Relaxed structures: HfNi2Si2

The amount of Ga in strained HfNi2Si2 was varied, by putting it in place of one Si atom in cells of 25 and 10 atoms. In each cell the atoms and the lattice normal to the strained plane relaxed.

HfNi2Si2 (I4/mmm), under -1.6% of biaxial strain in the (001) plane, relaxed in PBE (VASP):
{"group": "I4/mmm", "cell": {"a": 3.692, "c": 9.853}, "sites": [["Hf", "2a", 0, 0, 0], ["Ni", "4d", 0, 0.5, 0.25], ["Si", "4e", 0, 0, 0.383]]}

Ga substituting for Si in HfNi2Si2 (I4/mmm), under -1.6% of biaxial strain in the (001) plane, 10% Ga, relaxed in PBE (VASP):
{"group": "I4", "cell": {"a": 8.256, "c": 9.92}, "sites": [["Ga", "2a", 0, 0, 0.2148], ["Hf", "2a", 0, 0, 0.6003], ["Hf", "8c", 0.1013, 0.6963, 0.0979], ["Ni", "4b", 0, 0.5, 0.3492], ["Ni", "8c", 0.099, 0.201, 0.8471], ["Ni", "8c", 0.1013, 0.2036, 0.3567], ["Si", "2a", 0, 0, 0.9786], ["Si", "8c", 0.1016, 0.6982, 0.4839], ["Si", "8c", 0.1028, 0.6986, 0.7165]]}

Ga substituting for Si in HfNi2Si2 (I4/mmm), under -1.6% of biaxial strain in the (001) plane, 25% Ga, relaxed in PBE (VASP):
10
Lattice="-3.6924 3.6924 0 3.6924 3.6924 0 1.8462 -1.8462 -5.0177" pbc="T T T"
Hf -1.846 1.846 -4.969
Hf 1.846 1.846 -4.972
Si 0 0 -3.869
Si 0 3.692 -3.817
Ni 1.838 -0.03 -2.543
Ni -0.03 1.838 -2.543
Ni 3.722 1.855 -2.543
Ni 1.855 3.722 -2.543
Si -1.846 1.846 -1.162
Ga 1.846 1.846 -1.142
